Relaxed structures: ZrTa2

In ZrTa2, one Ta atom in 24 (6-fold site) was replaced by Ti, Hf or W. All runs used one cell of 36 atoms, in which the atoms and the lattice relaxed.

ZrTa2 (P63/mmc), relaxed in PBEsol:
{"group": "P6_3/mmc", "cell": {"a": 5.525, "c": 8.876}, "sites": [["Ta", "2a", 0, 0, 0], ["Ta", "6h", 0.1706, 0.3412, 0.75], ["Zr", "4f", "1/3", "2/3", 0.0635]]}

ZrTa2 (P63/mmc), relaxed in HSE06:
{"group": "P6_3/mmc", "cell": {"a": 5.578, "c": 8.914}, "sites": [["Ta", "2a", 0, 0, 0], ["Ta", "6h", 0.1706, 0.3412, 0.25], ["Zr", "4f", "1/3", "2/3", 0.5635]]}

ZrTa2 (P63/mmc), relaxed in HISS:
{"group": "P6_3/mmc", "cell": {"a": 5.597, "c": 8.88}, "sites": [["Ta", "2a", 0, 0, 0], ["Ta", "6h", 0.1704, 0.3408, 0.25], ["Zr", "4f", "1/3", "2/3", 0.5638]]}

Ti substituting for Ta (6-fold site) in ZrTa2 (P63/mmc), 1 in 24, relaxed in r2SCAN:
{"group": "P-31m", "cell": {"a": 9.644, "c": 8.946}, "sites": [["Ta", "1b", 0, 0, 0.5], ["Ta", "2c", "1/3", "2/3", 0], ["Ta", "2d", "1/3", "2/3", 0.5], ["Ta", "6k", 0, 0.1692, 0.2483], ["Ta", "12l", 0.1629, 0.4954, 0.2504], ["Ti", "1a", 0, 0, 0], ["Zr", "6k", 0, 0.3335, 0.5631], ["Zr", "6k", 0, 0.3353, 0.9364]]}

Ti substituting for Ta (6-fold site) in ZrTa2 (P63/mmc), 1 in 24, relaxed in PBEsol:
{"group": "P-31m", "cell": {"a": 9.559, "c": 8.872}, "sites": [["Ta", "1b", 0, 0, 0.5], ["Ta", "2c", "1/3", "2/3", 0], ["Ta", "2d", "1/3", "2/3", 0.5], ["Ta", "6k", 0, 0.1693, 0.248], ["Ta", "12l", 0.1627, 0.4953, 0.2504], ["Ti", "1a", 0, 0, 0], ["Zr", "6k", 0, 0.3335, 0.5633], ["Zr", "6k", 0, 0.335, 0.9363]]}

Ti substituting for Ta (6-fold site) in ZrTa2 (P63/mmc), 1 in 24, relaxed in HSE06:
{"group": "P-31m", "cell": {"a": 9.655, "c": 8.914}, "sites": [["Ta", "1b", 0, 0, 0.5], ["Ta", "2c", "1/3", "2/3", 0], ["Ta", "2d", "1/3", "2/3", 0.5], ["Ta", "6k", 0, 0.1692, 0.248], ["Ta", "12l", 0.1629, 0.4951, 0.2504], ["Ti", "1a", 0, 0, 0], ["Zr", "6k", 0, 0.3335, 0.5632], ["Zr", "6k", 0, 0.3359, 0.936]]}

Ti substituting for Ta (6-fold site) in ZrTa2 (P63/mmc), 1 in 24, relaxed in HISS:
{"group": "P-31m", "cell": {"a": 9.693, "c": 8.885}, "sites": [["Ta", "1b", 0, 0, 0.5], ["Ta", "2c", "1/3", "2/3", 0], ["Ta", "2d", "1/3", "2/3", 0.5], ["Ta", "6k", 0, 0.169, 0.2482], ["Ta", "12l", 0.1636, 0.4951, 0.2501], ["Ti", "1a", 0, 0, 0], ["Zr", "6k", 0, 0.3325, 0.5633], ["Zr", "6k", 0, 0.337, 0.9353]]}

Hf substituting for Ta (6-fold site) in ZrTa2 (P63/mmc), 1 in 24, relaxed in r2SCAN:
{"group": "P-31m", "cell": {"a": 9.648, "c": 8.994}, "sites": [["Hf", "1a", 0, 0, 0], ["Ta", "1b", 0, 0, 0.5], ["Ta", "2c", "1/3", "2/3", 0], ["Ta", "2d", "1/3", "2/3", 0.5], ["Ta", "6k", 0, 0.1712, 0.2546], ["Ta", "12l", 0.1631, 0.4961, 0.2501], ["Zr", "6k", 0, 0.3347, 0.563], ["Zr", "6k", 0, 0.3364, 0.9363]]}

Hf substituting for Ta (6-fold site) in ZrTa2 (P63/mmc), 1 in 24, relaxed in PBEsol:
{"group": "P-31m", "cell": {"a": 9.565, "c": 8.919}, "sites": [["Hf", "1a", 0, 0, 0], ["Ta", "1b", 0, 0, 0.5], ["Ta", "2c", "1/3", "2/3", 0], ["Ta", "2d", "1/3", "2/3", 0.5], ["Ta", "6k", 0, 0.1713, 0.2541], ["Ta", "12l", 0.163, 0.496, 0.2502], ["Zr", "6k", 0, 0.3346, 0.5633], ["Zr", "6k", 0, 0.336, 0.9361]]}

Hf substituting for Ta (6-fold site) in ZrTa2 (P63/mmc), 1 in 24, relaxed in HSE06:
{"group": "P-31m", "cell": {"a": 9.653, "c": 8.975}, "sites": [["Hf", "1a", 0, 0, 0], ["Ta", "1b", 0, 0, 0.5], ["Ta", "2c", "1/3", "2/3", 0], ["Ta", "2d", "1/3", "2/3", 0.5], ["Ta", "6k", 0, 0.1712, 0.2556], ["Ta", "12l", 0.1631, 0.4958, 0.2499], ["Zr", "6k", 0, 0.3348, 0.563], ["Zr", "6k", 0, 0.3377, 0.9361]]}

Hf substituting for Ta (6-fold site) in ZrTa2 (P63/mmc), 1 in 24, relaxed in HISS:
{"group": "P-31m", "cell": {"a": 9.672, "c": 8.975}, "sites": [["Hf", "1a", 0, 0, 0], ["Ta", "1b", 0, 0, 0.5], ["Ta", "2c", "1/3", "2/3", 0], ["Ta", "2d", "1/3", "2/3", 0.5], ["Ta", "6k", 0, 0.1707, 0.2564], ["Ta", "12l", 0.1636, 0.4957, 0.2497], ["Zr", "6k", 0, 0.3342, 0.5629], ["Zr", "6k", 0, 0.3394, 0.936]]}

W substituting for Ta (6-fold site) in ZrTa2 (P63/mmc), 1 in 24, relaxed in r2SCAN:
{"group": "P-31m", "cell": {"a": 9.669, "c": 8.893}, "sites": [["Ta", "1b", 0, 0, 0.5], ["Ta", "2c", "1/3", "2/3", 0], ["Ta", "2d", "1/3", "2/3", 0.5], ["Ta", "6k", 0, 0.1695, 0.2457], ["Ta", "12l", 0.1628, 0.4958, 0.2498], ["W", "1a", 0, 0, 0], ["Zr", "6k", 0, 0.3321, 0.5636], ["Zr", "6k", 0, 0.3326, 0.9369]]}

W substituting for Ta (6-fold site) in ZrTa2 (P63/mmc), 1 in 24, relaxed in PBEsol:
{"group": "P-31m", "cell": {"a": 9.581, "c": 8.831}, "sites": [["Ta", "1b", 0, 0, 0.5], ["Ta", "2c", "1/3", "2/3", 0], ["Ta", "2d", "1/3", "2/3", 0.5], ["Ta", "6k", 0, 0.1697, 0.2462], ["Ta", "12l", 0.1626, 0.4957, 0.2498], ["W", "1a", 0, 0, 0], ["Zr", "6k", 0, 0.3323, 0.5637], ["Zr", "6k", 0, 0.3325, 0.9368]]}

W substituting for Ta (6-fold site) in ZrTa2 (P63/mmc), 1 in 24, relaxed in HSE06:
{"group": "P-31m", "cell": {"a": 9.685, "c": 8.849}, "sites": [["Ta", "1b", 0, 0, 0.5], ["Ta", "2c", "1/3", "2/3", 0], ["Ta", "2d", "1/3", "2/3", 0.5], ["Ta", "6k", 0, 0.1697, 0.2451], ["Ta", "12l", 0.1627, 0.4956, 0.2498], ["W", "1a", 0, 0, 0], ["Zr", "6k", 0, 0.332, 0.5638], ["Zr", "6k", 0, 0.3325, 0.9368]]}

W substituting for Ta (6-fold site) in ZrTa2 (P63/mmc), 1 in 24, relaxed in HISS:
{"group": "P-31m", "cell": {"a": 9.745, "c": 8.773}, "sites": [["Ta", "1b", 0, 0, 0.5], ["Ta", "2c", "1/3", "2/3", 0], ["Ta", "2d", "1/3", "2/3", 0.5], ["Ta", "6k", 0, 0.1695, 0.2443], ["Ta", "12l", 0.1628, 0.4955, 0.2499], ["W", "1a", 0, 0, 0], ["Zr", "6k", 0, 0.3322, 0.5642], ["Zr", "6k", 0, 0.3326, 0.9365]]}
